Relaxed structures: Ti2RhGa

In Ti2RhGa, every Ti atom was replaced by Mn, Zr, Nb or Hf. Each began in the structure of Ti2RhGa, and the atoms and the lattice relaxed within its symmetry.

Hf2RhGa (Pmmm), held on the lattice of Ti2RhGa, relaxed in PBEsol (Quantum ESPRESSO):
{"group": "Pmmm", "cell": {"a": 2.893, "b": 3.723, "c": 5.462}, "sites": [["Ga", "1a", 0, 0, 0], ["Hf", "2t", 0.5, 0.5, 0.2519], ["Rh", "1c", 0, 0, 0.5]]}
